Relaxed structures: Sb2Se3

One point defect at a time was put into Sb2Se3: Se vacancy (2-fold site); Sb vacancy (6-fold site). The perfect cell has 40 atoms. Its lattice was held, and the atoms relaxed.

A neutral Se vacancy (2-fold site) in Sb2Se3 (Pnma), 40-atom cell, relaxed in r2SCAN+D3(BJ):
39
Lattice="0 -7.9749 0 12.0275 0 0 0 3.9874 11.5533" pbc="T T T"
Sb 1.731 -4.984 0.489
Sb 1.742 -0.997 0.464
Se 7.488 -0.997 0.635
Se 11.401 -0.997 1.534
Se 11.395 -4.984 1.57
Sb 6.444 -6.817 1.913
Sb 6.444 -3.151 1.913
Se 2.534 -6.985 2.274
Se 2.534 -2.984 2.274
Se 8.588 -3.023 3.459
Se 8.588 1.03 3.459
Sb 0.367 -2.993 3.834
Sb 0.367 0.999 3.834
Se 5.409 -4.984 4.224
Se 5.375 -0.997 4.196
Se 1.522 -4.984 5.196
Sb 7.829 -4.984 5.222
Se 1.509 -0.997 5.224
Sb 7.705 -0.997 5.309
Sb 4.301 -3 6.146
Sb 4.301 1.006 6.146
Se 10.446 -3.004 6.446
Se 10.446 1.011 6.446
Se 6.674 -2.98 7.206
Se 6.674 0.986 7.206
Sb 11.644 -4.984 7.796
Sb 11.57 -0.997 7.801
Se 3.5 -0.997 7.949
Se 3.54 -4.984 7.984
Se 9.416 -0.997 9.412
Se 9.487 2.991 9.381
Sb 5.63 -0.997 9.464
Sb 5.672 2.991 9.618
Se 0.593 -2.984 10.118
Se 0.593 0.991 10.118
Se 4.51 -2.944 10.909
Se 4.51 0.95 10.909
Sb 10.253 -3.012 11.186
Sb 10.253 1.018 11.186

A neutral Sb vacancy (6-fold site) in Sb2Se3 (Pnma), 40-atom cell, relaxed in r2SCAN+D3(BJ):
39
Lattice="0 -7.9749 0 12.0275 0 0 0 3.9874 11.5533" pbc="T T T"
Se 7.57 -4.992 0.591
Se 7.57 -0.989 0.591
Sb 1.655 -5.056 0.673
Sb 1.655 -0.925 0.673
Se 11.247 -4.961 1.483
Se 11.247 -1.02 1.483
Sb 6.376 -2.991 1.896
Sb 6.379 -6.978 1.974
Se 2.53 -2.991 2.297
Se 2.22 -6.978 2.51
Se 8.521 -2.991 3.514
Se 8.543 0.997 3.528
Sb 0.391 -2.991 4.03
Se 5.363 -4.991 4.252
Se 5.363 -0.99 4.252
Se 1.576 -4.981 5.162
Se 1.576 -1 5.162
Sb 7.726 -4.978 5.315
Sb 7.726 -1.003 5.315
Sb 4.185 -2.991 6.193
Sb 4.27 0.997 6.173
Se 10.591 0.997 6.33
Se 10.554 -2.991 6.354
Se 6.615 -2.991 7.256
Se 6.637 0.997 7.251
Sb 11.795 -5.017 7.634
Sb 11.795 -0.964 7.634
Se 3.477 -4.986 7.996
Se 3.477 -0.995 7.996
Se 9.605 -1.012 9.219
Se 9.605 3.006 9.219
Sb 5.642 -1.013 9.562
Sb 5.642 3.007 9.562
Se 0.743 -2.991 10.086
Se 0.766 0.997 10.114
Se 4.453 -2.991 10.928
Se 4.475 0.997 10.908
Sb 10.331 -2.991 10.956
Sb 10.422 0.997 11.18

A neutral Sb vacancy (6-fold site) in Sb2Se3 (Pnma), 40-atom cell, relaxed in PBE+D3(BJ):
39
Lattice="0 -7.9832 0 11.6929 0 0 0 3.9916 11.3269" pbc="T T T"
Sb 1.721 -5.06 0.619
Se 7.367 -5.004 0.575
Se 7.367 -0.983 0.575
Sb 1.721 -0.928 0.619
Se 10.962 -4.998 1.506
Se 10.962 -0.989 1.506
Sb 6.075 -2.994 1.853
Sb 6.062 -6.985 1.95
Se 2.538 -2.994 2.279
Se 2.342 -6.985 2.462
Se 8.355 -2.994 3.39
Se 8.375 0.998 3.405
Sb 0.267 -2.994 3.909
Se 5.189 -4.993 4.122
Se 5.189 -0.994 4.122
Se 1.534 -4.995 5.055
Se 1.534 -0.993 5.055
Sb 7.6 -4.982 5.195
Sb 7.6 -1.005 5.195
Sb 3.957 -2.994 6.044
Sb 4.084 0.998 6.081
Se 10.304 0.998 6.166
Se 10.193 -2.994 6.251
Se 6.445 -2.994 7.154
Se 6.494 0.998 7.169
Sb 11.501 -5.025 7.563
Sb 11.501 -0.962 7.563
Se 3.309 -4.991 7.884
Se 3.309 -0.997 7.884
Se 9.217 -0.99 9.047
Se 9.217 2.986 9.047
Sb 5.605 -1.021 9.363
Sb 5.605 3.016 9.363
Se 0.719 -2.994 9.809
Se 0.734 0.998 9.82
Se 4.306 -2.994 10.722
Se 4.333 0.998 10.695
Sb 9.98 -2.994 10.807
Sb 10.054 0.998 10.977
